Relaxed structures: NaI

Biaxial strain was applied to NaI in the (110) plane. Positive strain is tensile. The atoms and the rest of the lattice relaxed, so that the only stress is the imposed one.

NaI (Fm-3m), +0.8% biaxial strain in the (110) plane, relaxed in PBEsol (VASP):
{"group": "Immm", "cell": {"a": 4.492, "b": 4.556, "c": 6.444}, "sites": [["I", "2c", 0, 0, 0.5], ["Na", "2a", 0, 0, 0]]}

NaI (Fm-3m), +1.6% biaxial strain in the (110) plane, relaxed in PBEsol (VASP):
{"group": "Immm", "cell": {"a": 4.465, "b": 4.592, "c": 6.495}, "sites": [["I", "2c", 0, 0, 0.5], ["Na", "2a", 0, 0, 0]]}

NaI (Fm-3m), +2.4% biaxial strain in the (110) plane, relaxed in PBEsol (VASP):
{"group": "Immm", "cell": {"a": 4.44, "b": 4.629, "c": 6.546}, "sites": [["I", "2c", 0, 0, 0.5], ["Na", "2a", 0, 0, 0]]}

NaI (Fm-3m), +2.4% biaxial strain in the (110) plane, other dimensions held, relaxed in PBEsol (VASP):
{"group": "Immm", "cell": {"a": 4.52, "b": 4.629, "c": 6.546}, "sites": [["I", "2c", 0, 0, 0.5], ["Na", "2a", 0, 0, 0]]}
